Relaxed structures: CaPbZrTiO6

Biaxial strain was applied to CaPbZrTiO6 in the (010) plane. Positive strain is tensile. Indices refer to the conventional cell of the ordered crystal (Pm). The atoms and the rest of the lattice relaxed, so that the only stress is the imposed one.

CaPbZrTiO6 (Pm), +1% biaxial strain in the (010) plane, relaxed in PBEsol (Quantum ESPRESSO):
{"group": "Pm", "cell": {"a": 4.38, "b": 3.887, "c": 7.931, "beta": 90.28}, "sites": [["Ca", "1a", 0.8445, 0, 0.0049], ["O", "1a", 0.5132, 0, 0.2478], ["O", "1a", 0.5445, 0, 0.7521], ["O", "1b", 0.0128, 0.5, 0.2299], ["O", "1b", 0.5156, 0.5, 0.0113], ["O", "1b", 0.516, 0.5, 0.4888], ["O", "1b", 0.983, 0.5, 0.7843], ["Pb", "1a", 0.8534, 0, 0.4855], ["Ti", "1b", 0.4135, 0.5, 0.2415], ["Zr", "1b", 0.4232, 0.5, 0.7539]]}

CaPbZrTiO6 (Pm), +2% biaxial strain in the (010) plane, relaxed in PBEsol (Quantum ESPRESSO):
{"group": "Pm", "cell": {"a": 4.423, "b": 3.857, "c": 8.009, "beta": 90.28}, "sites": [["Ca", "1a", 0.8435, 0, 0.0043], ["O", "1a", 0.5172, 0, 0.2477], ["O", "1a", 0.5491, 0, 0.7515], ["O", "1b", 0.0167, 0.5, 0.2276], ["O", "1b", 0.5123, 0.5, 0.4892], ["O", "1b", 0.5142, 0.5, 0.0111], ["O", "1b", 0.9867, 0.5, 0.7881], ["Pb", "1a", 0.8469, 0, 0.4852], ["Ti", "1b", 0.4125, 0.5, 0.2402], ["Zr", "1b", 0.4206, 0.5, 0.755]]}

CaPbZrTiO6 (Pm), +3% biaxial strain in the (010) plane, relaxed in PBEsol (Quantum ESPRESSO):
{"group": "Pm", "cell": {"a": 4.466, "b": 3.826, "c": 8.088, "beta": 90.28}, "sites": [["Ca", "1a", 0.8431, 0, 0.0037], ["O", "1a", 0.5208, 0, 0.2474], ["O", "1a", 0.5534, 0, 0.7512], ["O", "1b", 0.0204, 0.5, 0.2249], ["O", "1b", 0.5087, 0.5, 0.4895], ["O", "1b", 0.5132, 0.5, 0.0109], ["O", "1b", 0.9906, 0.5, 0.7924], ["Pb", "1a", 0.8398, 0, 0.4849], ["Ti", "1b", 0.4113, 0.5, 0.2387], ["Zr", "1b", 0.4181, 0.5, 0.7564]]}

CaPbZrTiO6 (Pm), +3% biaxial strain in the (010) plane, other dimensions held, relaxed in PBEsol (Quantum ESPRESSO):
{"group": "Pm", "cell": {"a": 4.466, "b": 3.917, "c": 8.088, "beta": 90.28}, "sites": [["Ca", "1a", 0.8367, 0, 0.0039], ["O", "1a", 0.5184, 0, 0.247], ["O", "1a", 0.5431, 0, 0.7531], ["O", "1b", 0.0249, 0.5, 0.2267], ["O", "1b", 0.5125, 0.5, 0.4895], ["O", "1b", 0.519, 0.5, 0.0114], ["O", "1b", 0.9924, 0.5, 0.7874], ["Pb", "1a", 0.8363, 0, 0.4854], ["Ti", "1b", 0.4146, 0.5, 0.2396], ["Zr", "1b", 0.4217, 0.5, 0.756]]}
